Crystal record: W2Ir3Co3 (Pm)

W2Ir3Co3 was built from Mo2Ir3Co3 (Pm) by replacing Mo by W.

Method
VASP relaxed the cell in r2SCAN, with PBE PAW potentials (Co, W_sv, Ir), a 450 eV cutoff, Gaussian smearing of 0.1 eV. That geometry also served for MVS (VASP). A copy was also relaxed with PBEsol (VASP) and the machine-learned potential PET-OMat-S.

Computing times, on virtual CPUs of a shared AMD EPYC server
Method | k-points | One run
r2SCAN (VASP) | 8×9×8 | not given
PBEsol (VASP) | 8×9×8 | not given
MVS (VASP) | 8×9×8 | not given
MS2 (VASP) | 8×9×8 | not given
PET-OMat-S | n/a | under 1 s on 1 CPU
PBEsol+DMFT (w2dynamics) | 8×8×8 | 11 min on 16 CPUs
One run is the wall time to compute the 8-atom cell from scratch, at fixed geometry with those k-points, plus any analysis of its bands, orbitals and charges, which differs between methods. DMFT's k-points and times are for primitive cells, which can have fewer atoms, and one run covers its bands and all the iterations of its loop.

r2SCAN tends to overstate a metal's moments. Optical values are for the mean permittivity over polarisations, from direct transitions, broadened by 0.1 eV or more, and lack excitons, local fields and phonons. They have a k-mesh of their own (12×14×12), which can leave them a few per cent off. Free electrons have Gaussian fillings of 0.2 eV here, and an assumed damping of 0.1 eV. In tests on known metals, the reflectance of orange or red light was typically 5 points off, but up to 30 in coloured ones such as copper and gold. In tests on known crystals, the index and extinction at 193 nm were typically 0.1 off, and at times 0.6. MVS is the meta-GGA “made very simple”, a forerunner of SCAN. The spins were started parallel, and another order may lie lower.

Structure
The crystal is monoclinic (Pm). Its primitive cell in POSCAR format:
W2Ir3Co3
1.0
5.3416 0 -0.0064
0 4.2784 0
-2.6518 0 4.6442
Co W Ir
3 2 3
Direct
0.5185 0 0.007
0.011 0 0.5028
0.6725 0.5 0.8451
0.0006 0 0.9979
0.6768 0.5 0.3352
0.5185 0 0.5155
0.1807 0.5 0.8395
0.1627 0.5 0.3392

Stability
At 0 K, PET-OMat-S finds no imaginary vibration in a supercell of 64 atoms.

Properties
Property | r2SCAN | PBEsol | PET-OMat-S | MVS
Formation energy (eV/atom) | −0.173 | −0.245 | −0.238 | n/a
Spin moment per atom (μB) | 0.41 | 0.12 | n/a | 0.40
Volume per atom (Å³) | 13.26 | 12.89 | 13.32 | n/a
Reflectance at 589 nm (%) | 61.3 | 63.6 | n/a | n/a
Refractive index at 589 nm | 5.48 | 5.20 | n/a | n/a
Extinction coefficient at 193 nm | 2.57 | 2.59 | n/a | n/a

It has no band gap in r2SCAN, and the states at the Fermi level are mainly Co d and Ir d. Dynamical mean-field theory (PBEsol+DMFT in w2dynamics; U = 7.3 eV and J = 0.88 eV on Co d) describes the paramagnet at 600 K. Such results depend on U and J. The paramagnet is a Fermi liquid. It has a mass enhancement of 1.4 and no large unscreened d moment.